Relaxed structures: Fe7Pt

In Fe7Pt, every Pt atom was replaced by Co or Pd. Each began in the structure of Fe7Pt, and the atoms and the lattice relaxed within its symmetry.

Fe7Pt (I4/mmm), spin-polarized, relaxed in r2SCAN (our DFT code):
{"group": "I4/mmm", "cell": {"a": 4.107, "c": 11.679}, "sites": [["Fe", "2a", 0, 0, 0], ["Fe", "4e", 0, 0, 0.2484], ["Fe", "8g", 0, 0.5, 0.1297], ["Pt", "2b", 0, 0, 0.5]]}

Fe7Pt (I4/mmm), spin-polarized, relaxed in vdW-DF2 (VASP):
{"group": "I4/mmm", "cell": {"a": 4.197, "c": 11.998}, "sites": [["Fe", "2a", 0, 0, 0], ["Fe", "4e", 0, 0, 0.2487], ["Fe", "8g", 0, 0.5, 0.1314], ["Pt", "2b", 0, 0, 0.5]]}

Fe7Pt (I4/mmm), spin-polarized, relaxed in r2SCAN+rVV10 (our DFT code):
{"group": "I4/mmm", "cell": {"a": 4.094, "c": 11.638}, "sites": [["Fe", "2a", 0, 0, 0], ["Fe", "4e", 0, 0, 0.2484], ["Fe", "8g", 0, 0.5, 0.1297], ["Pt", "2b", 0, 0, 0.5]]}

Fe7Pt (I4/mmm), spin-polarized, relaxed in HSE06 (our DFT code):
{"group": "I4/mmm", "cell": {"a": 4.301, "c": 11.35}, "sites": [["Fe", "2a", 0, 0, 0], ["Fe", "4e", 0, 0, 0.2417], ["Fe", "8g", 0, 0.5, 0.1303], ["Pt", "2b", 0, 0, 0.5]]}

Fe7Co (I4/mmm), spin-polarized, relaxed in r2SCAN (our DFT code):
{"group": "I4/mmm", "cell": {"a": 4.03, "c": 11.419}, "sites": [["Co", "2b", 0, 0, 0.5], ["Fe", "2a", 0, 0, 0], ["Fe", "4e", 0, 0, 0.2478], ["Fe", "8g", 0, 0.5, 0.1231]]}

Fe7Co (I4/mmm), spin-polarized, relaxed in vdW-DF2 (VASP):
{"group": "I4/mmm", "cell": {"a": 4.1, "c": 11.618}, "sites": [["Co", "2b", 0, 0, 0.5], ["Fe", "2a", 0, 0, 0], ["Fe", "4e", 0, 0, 0.2492], ["Fe", "8g", 0, 0.5, 0.1245]]}

Fe7Pd (I4/mmm), spin-polarized, relaxed in r2SCAN (our DFT code):
{"group": "I4/mmm", "cell": {"a": 4.105, "c": 11.666}, "sites": [["Fe", "2a", 0, 0, 0], ["Fe", "4e", 0, 0, 0.2478], ["Fe", "8g", 0, 0.5, 0.1296], ["Pd", "2b", 0, 0, 0.5]]}

Fe7Pd (I4/mmm), spin-polarized, relaxed in vdW-DF2 (VASP):
{"group": "I4/mmm", "cell": {"a": 4.186, "c": 12.0}, "sites": [["Fe", "2a", 0, 0, 0], ["Fe", "4e", 0, 0, 0.2484], ["Fe", "8g", 0, 0.5, 0.1315], ["Pd", "2b", 0, 0, 0.5]]}

Fe7Pd (I4/mmm), spin-polarized, relaxed in r2SCAN+rVV10 (our DFT code):
{"group": "I4/mmm", "cell": {"a": 4.091, "c": 11.622}, "sites": [["Fe", "2a", 0, 0, 0], ["Fe", "4e", 0, 0, 0.2479], ["Fe", "8g", 0, 0.5, 0.1296], ["Pd", "2b", 0, 0, 0.5]]}

Fe7Pd (I4/mmm), spin-polarized, relaxed in HSE06 (our DFT code) (doubtful: it relaxed to a cell whose proportions differ from the given one's by over 8%):
{"group": "I4/mmm", "cell": {"a": 4.312, "c": 11.314}, "sites": [["Fe", "2a", 0, 0, 0], ["Fe", "4e", 0, 0, 0.2398], ["Fe", "8g", 0, 0.5, 0.1305], ["Pd", "2b", 0, 0, 0.5]]}
